Relaxed structures: MgZn4O5

One point defect at a time was put into MgZn4O5: O vacancy (site 2 of 5); Zn vacancy (site 1 of 4); Zn interstitial. The perfect cell has 30 atoms. Its lattice was held, and the atoms relaxed.

A neutral O vacancy (site 2 of 5) in MgZn4O5 (R3m), 30-atom cell, relaxed in PBE (VASP):
29
Lattice="-4.9081 2.8337 0 4.9081 2.8337 0 -1.636 -0.9446 -13.3201" pbc="T T T"
O -3.272 1.886 -11.34
O -0.003 1.891 -11.34
O 3.275 1.891 -11.335
Zn -1.636 0.947 -10.633
Zn 1.634 0.943 -10.643
Zn 0.002 3.777 -10.633
O 1.629 0.941 -8.623
O -1.636 0.953 -8.617
O 0.007 3.774 -8.617
Mg -0.009 -0.005 -7.982
Mg -1.636 2.846 -7.982
Mg 1.647 2.827 -7.982
O -0.035 -0.02 -5.971
O 1.672 2.813 -5.971
O -1.636 2.875 -5.971
Zn -3.272 1.889 -5.319
Zn 0 1.889 -5.319
Zn 3.272 1.889 -5.092
O -3.272 1.889 -3.308
O 0 1.889 -3.308
Zn -1.636 0.796 -2.741
Zn 1.761 1.017 -2.739
Zn -0.129 3.853 -2.741
O -1.635 0.924 -0.726
O 1.652 0.954 -0.725
O -0.018 3.789 -0.726
Zn 0.013 0.007 -0.034
Zn -1.636 2.818 -0.038
Zn 1.622 2.842 -0.038

A neutral Zn vacancy (site 1 of 4) in MgZn4O5 (R3m), 30-atom cell, spin-polarized, relaxed in PBE (VASP):
29
Lattice="-4.9081 2.8337 0 4.9081 2.8337 0 -1.636 -0.9446 -13.3201" pbc="T T T"
Zn -3.273 1.889 -13.28
Zn 0 1.888 -13.28
O -3.272 1.89 -11.297
O 0.001 1.889 -11.297
O 3.273 1.89 -11.123
Zn -1.636 0.93 -10.642
Zn 1.65 0.953 -10.642
Zn -0.012 3.786 -10.642
O 1.626 0.939 -8.622
O -1.636 0.958 -8.622
O 0.011 3.772 -8.622
Mg -0.006 -0.003 -8.03
Mg -1.636 2.841 -8.026
Mg 1.643 2.83 -8.026
O -0.002 -0.001 -6.034
O -1.636 2.836 -6.028
O 1.638 2.833 -6.028
Zn -3.274 1.89 -5.35
Zn 0 1.887 -5.35
Zn 3.274 1.89 -5.345
O -3.284 1.895 -3.354
O -0.001 1.876 -3.354
O 3.282 1.895 -3.351
Zn -1.627 0.94 -2.649
Zn 1.625 0.938 -2.649
Zn 0 3.788 -2.649
O -1.855 1.071 -0.728
O 1.853 1.07 -0.728
O 0 3.526 -0.728

A neutral Zn interstitial in MgZn4O5 (R3m), 30-atom cell, relaxed in PBE (VASP):
31
Lattice="-4.9081 2.8337 0 4.9081 2.8337 0 -1.636 -0.9446 -13.3201" pbc="T T T"
Zn -3.336 1.936 -13.29
Zn -0.102 1.895 -13.315
O -1.666 4.656 -11.354
O -3.329 1.881 -11.31
O -0.076 1.874 -11.327
Zn -1.708 0.875 -10.745
Zn 1.581 0.956 -10.719
Zn -0.035 3.747 -10.661
O -1.69 0.828 -8.777
O 1.648 0.954 -8.755
O -0.027 3.734 -8.647
Mg 0.011 0.017 -8.216
Mg -1.695 2.715 -8.235
Mg 1.625 2.781 -8.013
O -1.34 2.211 -6.372
O -4.301 2.778 -6.35
O 1.383 2.918 -5.978
Zn -0.369 3.913 -5.914
Zn 0.047 1.39 -5.236
Zn -2.868 2.004 -5.241
Zn 2.775 2.095 -4.888
O -3.354 1.931 -3.327
O -0.124 1.856 -3.328
O 3.053 1.973 -2.94
Zn -0.137 3.802 -2.756
Zn 1.446 0.922 -2.497
Zn -1.759 1.052 -2.486
O -0.071 3.75 -0.733
O 1.52 0.924 -0.548
O -1.72 0.979 -0.534
Zn -0.108 5.603 -0.005
